Relaxed structures: Pt3Sn4

In Pt3Sn4, a fraction x of the Pt atoms was replaced by Pd. Every composition used one cell of 14 atoms with 6 of these sites, and the atoms and the lattice relaxed.

Pt3Sn4 (C2/m), relaxed in PBEsol (VASP):
{"group": "C2/m", "cell": {"a": 7.434, "b": 4.276, "c": 9.58, "beta": 104.97}, "sites": [["Pt", "2a", 0, 0, 0], ["Pt", "4i", 0.0983, 0, 0.2947], ["Sn", "4i", 0.121, 0.5, 0.8616], ["Sn", "4i", 0.1994, 0, 0.6]]}

Pd2PtSn4 (C2/m), relaxed in PBEsol (VASP):
{"group": "C2/m", "cell": {"a": 7.36, "b": 4.255, "c": 9.644, "beta": 104.76}, "sites": [["Pd", "4i", 0.0979, 0, 0.2925], ["Pt", "2a", 0, 0, 0], ["Sn", "4i", 0.121, 0.5, 0.8638], ["Sn", "4i", 0.1988, 0, 0.597]]}

Pd3Sn4 (C2/m), relaxed in PBEsol (VASP):
{"group": "C2/m", "cell": {"a": 7.352, "b": 4.255, "c": 9.61, "beta": 104.74}, "sites": [["Pd", "2a", 0, 0, 0], ["Pd", "4i", 0.0977, 0, 0.292], ["Sn", "4i", 0.1201, 0.5, 0.8615], ["Sn", "4i", 0.1994, 0, 0.5977]]}
